Relaxed structures: SiC

One point defect at a time was put into SiC: Si-on-C antisite (next to 1 C); Si-on-C antisite (next to 2 C); C vacancy (next to 4 Si). The perfect cell has 48 atoms. Its lattice was held, and the atoms relaxed.

SiC (Amm2), relaxed in HSE06:
{"group": "Amm2", "cell": {"a": 3.081, "b": 6.283, "c": 8.948}, "sites": [["C", "2a", 0, 0, 0.1244], ["C", "2b", 0.5, 0, 0.4809], ["C", "4e", 0.5, 0.2227, 0.3842], ["Si", "2a", 0, 0, 0.6017], ["Si", "2b", 0.5, 0, 0.0027], ["Si", "4d", 0, 0.2257, 0.261]]}

SiC (Amm2), relaxed in r2SCAN+rVV10:
{"group": "Amm2", "cell": {"a": 3.085, "b": 6.3, "c": 8.954}, "sites": [["C", "2a", 0, 0, 0.1245], ["C", "2b", 0.5, 0, 0.4818], ["C", "4e", 0.5, 0.2241, 0.3837], ["Si", "2a", 0, 0, 0.6022], ["Si", "2b", 0.5, 0, 0.0027], ["Si", "4d", 0, 0.2261, 0.2607]]}

A neutral C vacancy (next to 4 Si) in SiC (Amm2), 48-atom cell, relaxed in HSE06:
{"group": "C2", "cell": {"a": 13.832, "b": 8.948, "c": 8.8, "beta": 107.43}, "sites": [["C", "2b", 0, 0.6236, 0.5], ["C", "4c", 0.0089, 0.3917, 0.7661], ["C", "4c", 0.0119, 0.8779, 0.2725], ["C", "4c", 0.083, 0.9809, 0.4152], ["C", "4c", 0.084, 0.4883, 0.9151], ["C", "4c", 0.1562, 0.1215, 0.8412], ["C", "4c", 0.157, 0.8858, 0.5651], ["C", "4c", 0.1592, 0.3924, 0.064], ["C", "4c", 0.1739, 0.6223, 0.3415], ["C", "4c", 0.1754, 0.384, 0.6022], ["C", "4c", 0.1792, 0.8762, 0.1065], ["C", "4c", 0.2491, 0.9793, 0.2494], ["Si", "2a", 0, 0.6063, 0], ["Si", "2b", 0, 0.1021, 0.5], ["Si", "4c", 0.0639, 0.2738, 0.1268], ["Si", "4c", 0.0731, 0.983, 0.9263], ["Si", "4c", 0.075, 0.7604, 0.6483], ["Si", "4c", 0.0848, 0.5029, 0.4184], ["Si", "4c", 0.0894, 0.2618, 0.6851], ["Si", "4c", 0.0961, 0.7561, 0.1907], ["Si", "4c", 0.1579, 0.103, 0.3154], ["Si", "4c", 0.1689, 0.6045, 0.832], ["Si", "4c", 0.2377, 0.2599, 0.9837], ["Si", "4c", 0.2443, 0.0036, 0.7519], ["Si", "4c", 0.2467, 0.7629, 0.4929]]}

A neutral C vacancy (next to 4 Si) in SiC (Amm2), 48-atom cell, relaxed in PBEsol:
{"group": "C2", "cell": {"a": 13.848, "b": 8.963, "c": 8.806, "beta": 107.5}, "sites": [["C", "2b", 0, 0.6227, 0.5], ["C", "4c", 0.0094, 0.3919, 0.7672], ["C", "4c", 0.0125, 0.8788, 0.2736], ["C", "4c", 0.0832, 0.981, 0.4156], ["C", "4c", 0.0838, 0.4879, 0.9153], ["C", "4c", 0.1564, 0.1206, 0.8411], ["C", "4c", 0.1568, 0.8862, 0.5646], ["C", "4c", 0.1586, 0.3926, 0.0631], ["C", "4c", 0.174, 0.6215, 0.3415], ["C", "4c", 0.1757, 0.3844, 0.6027], ["C", "4c", 0.1797, 0.8771, 0.1075], ["C", "4c", 0.2495, 0.9792, 0.2498], ["Si", "2a", 0, 0.607, 0], ["Si", "2b", 0, 0.1027, 0.5], ["Si", "4c", 0.0639, 0.2721, 0.1266], ["Si", "4c", 0.073, 0.9835, 0.9265], ["Si", "4c", 0.0749, 0.7607, 0.6482], ["Si", "4c", 0.0847, 0.5019, 0.4182], ["Si", "4c", 0.0896, 0.2619, 0.6853], ["Si", "4c", 0.0962, 0.7566, 0.1909], ["Si", "4c", 0.1581, 0.1035, 0.3155], ["Si", "4c", 0.1687, 0.6051, 0.832], ["Si", "4c", 0.2378, 0.2601, 0.9833], ["Si", "4c", 0.2444, 0.0026, 0.7522], ["Si", "4c", 0.2467, 0.763, 0.493]]}

A neutral C vacancy (next to 4 Si) in SiC (Amm2), 48-atom cell, relaxed in r2SCAN:
{"group": "C2", "cell": {"a": 13.872, "b": 8.962, "c": 8.829, "beta": 107.35}, "sites": [["C", "2b", 0, 0.6237, 0.5], ["C", "4c", 0.0087, 0.391, 0.7655], ["C", "4c", 0.0116, 0.8774, 0.2719], ["C", "4c", 0.0829, 0.9818, 0.415], ["C", "4c", 0.0841, 0.4893, 0.9152], ["C", "4c", 0.1569, 0.1218, 0.8406], ["C", "4c", 0.1575, 0.8851, 0.566], ["C", "4c", 0.1594, 0.3916, 0.0647], ["C", "4c", 0.1735, 0.6225, 0.3411], ["C", "4c", 0.175, 0.3835, 0.6013], ["C", "4c", 0.1788, 0.8759, 0.1059], ["C", "4c", 0.2491, 0.9802, 0.2493], ["Si", "2a", 0, 0.6068, 0], ["Si", "2b", 0, 0.1026, 0.5], ["Si", "4c", 0.0639, 0.2732, 0.1269], ["Si", "4c", 0.0735, 0.9835, 0.9259], ["Si", "4c", 0.0752, 0.7601, 0.6485], ["Si", "4c", 0.0847, 0.5029, 0.4184], ["Si", "4c", 0.0895, 0.2615, 0.6848], ["Si", "4c", 0.0959, 0.756, 0.1903], ["Si", "4c", 0.1581, 0.1037, 0.3159], ["Si", "4c", 0.1689, 0.6051, 0.832], ["Si", "4c", 0.2379, 0.2597, 0.9838], ["Si", "4c", 0.2446, 0.0035, 0.7517], ["Si", "4c", 0.2466, 0.7625, 0.4927]]}

A neutral C vacancy (next to 4 Si) in SiC (Amm2), 48-atom cell, relaxed in r2SCAN+rVV10:
{"group": "C2", "cell": {"a": 13.857, "b": 8.954, "c": 8.819, "beta": 107.36}, "sites": [["C", "2b", 0, 0.6236, 0.5], ["C", "4c", 0.0086, 0.391, 0.7654], ["C", "4c", 0.0116, 0.8775, 0.2719], ["C", "4c", 0.0829, 0.9818, 0.4151], ["C", "4c", 0.0841, 0.4893, 0.9152], ["C", "4c", 0.1567, 0.1217, 0.8407], ["C", "4c", 0.1575, 0.8852, 0.566], ["C", "4c", 0.1595, 0.3917, 0.0648], ["C", "4c", 0.1737, 0.6224, 0.3413], ["C", "4c", 0.1749, 0.3836, 0.6012], ["C", "4c", 0.1788, 0.8759, 0.1058], ["C", "4c", 0.2491, 0.9802, 0.2494], ["Si", "2a", 0, 0.6069, 0], ["Si", "2b", 0, 0.1026, 0.5], ["Si", "4c", 0.0639, 0.273, 0.1269], ["Si", "4c", 0.0733, 0.9835, 0.9261], ["Si", "4c", 0.0752, 0.7602, 0.6485], ["Si", "4c", 0.0847, 0.5028, 0.4184], ["Si", "4c", 0.0894, 0.2616, 0.6848], ["Si", "4c", 0.096, 0.756, 0.1904], ["Si", "4c", 0.158, 0.1037, 0.3158], ["Si", "4c", 0.1689, 0.6051, 0.832], ["Si", "4c", 0.2379, 0.2598, 0.9838], ["Si", "4c", 0.2446, 0.0033, 0.7517], ["Si", "4c", 0.2467, 0.7626, 0.4929]]}
